Relaxed structures: CuZn

The outermost plane of Cu on both faces of a (110) film of CuZn was replaced by Ti, Ni or Ag. The film has 8 atoms in its cell. They relaxed, at the in-plane lattice that an earlier step gave it.

A (110) film of CuZn, about 8 Å thick, relaxed in PBE (GPAW):
8
Lattice="2.9681 0 0 0 4.1976 0 0 0 19.2934" pbc="T T F"
Zn 1.484 0 6.333
Cu 0 2.099 6.622
Cu 0 0 8.47
Zn 1.484 2.099 8.698
Zn 1.484 0 10.596
Cu 0 2.099 10.823
Cu 0 0 12.671
Zn 1.484 2.099 12.96

A (110) film of CuZn, about 8 Å thick, with Ti for the outermost Cu, relaxed in PBE (GPAW):
8
Lattice="2.9681 0 0 0 4.1976 0 0 0 19.6681" pbc="T T F"
Zn 1.484 0 5.929
Ti 0 2.099 6.66
Cu 0 0 8.398
Zn 1.484 2.099 9.022
Zn 1.484 0 10.646
Cu 0 2.099 11.27
Ti 0 0 13.008
Zn 1.484 2.099 13.739

A (110) film of CuZn, about 8 Å thick, with Ni for the outermost Cu, relaxed in PBE (GPAW):
8
Lattice="2.9681 0 0 0 4.1976 0 0 0 19.6681" pbc="T T F"
Zn 1.484 0 6.57
Ni 0 2.099 6.893
Cu 0 0 8.707
Zn 1.484 2.099 8.852
Zn 1.484 0 10.816
Cu 0 2.099 10.961
Ni 0 0 12.775
Zn 1.484 2.099 13.098

A (110) film of CuZn, about 8 Å thick, with Ag for the outermost Cu, relaxed in PBE (GPAW):
8
Lattice="2.9681 0 0 0 4.1976 0 0 0 19.6681" pbc="T T F"
Zn 1.484 0 6.206
Ag 0 2.099 6.612
Cu 0 0 8.539
Zn 1.484 2.099 8.972
Zn 1.484 0 10.696
Cu 0 2.099 11.13
Ag 0 0 13.056
Zn 1.484 2.099 13.462
